Computed properties of AlB3SbAs3 (R3m)

This crystal was built from BP (F-43m) by replacing 25% of the B by Al in an ordered pattern, then replacing P by Sb, then replacing 75% of the Sb by As in an ordered pattern.

PBEsol: plane-wave DFT (VASP), gave the structure
HSE06: hybrid DFT (PySCF), at the PBEsol geometry
PET-OMAD-S+D3(BJ): machine-learned potential, relaxed for itself

Computing times, on virtual CPUs of a shared server
Method | k-points | One run
PBEsol (VASP) | 5×5×5 | not given
r2SCAN (VASP) | 5×5×5 | not given
HSE06 (PySCF) | 3×3×3 | 7.1 min on 1 CPU
PET-OMAD-S+D3(BJ) | n/a | under 1 s on 1 CPU
One run is the wall time to compute the 8-atom cell from scratch, at fixed geometry with those k-points, plus any analysis of its bands, orbitals and charges, which differs between methods.

Property | PBEsol | HSE06 | PET-OMAD-S+D3(BJ)
Band gap (eV) | 0.03 | 0.72 | n/a
Formation energy (eV/atom) | 0.207 | n/a | 0.213
Volume per atom (Å³) | 17.02 | n/a | 16.55
Bulk modulus (GPa) | n/a | n/a | 104

The PBEsol gap is so narrow that the bands may be crossed or inverted.

At 0 K, PET-OMAD-S+D3(BJ) finds no imaginary vibration in a supercell of 64 atoms. In PBEsol it is unstable against its elements.

The crystal is trigonal (R3m). Its primitive cell in extended XYZ format, in Å:
8
Lattice="-0.0135 -3.6474 -3.6283 5.1446 0 0.0191 0.0135 -3.6474 3.6283" pbc="T T T"
Al 5.044 -3.647 -3.486
B 2.612 -5.412 -1.811
B 5.108 -3.647 -0.046
B 2.612 -1.882 -1.811
As 3.783 -1.963 -0.017
As 3.783 -5.332 -0.017
As 1.4 -3.647 -1.702
Sb 1.356 -3.647 1.73

Al has 3 As at 2.35 and 1 Sb at 2.48 Å; B has 3 As at 2.14 to 2.18 and 1 Sb at 2.27 Å.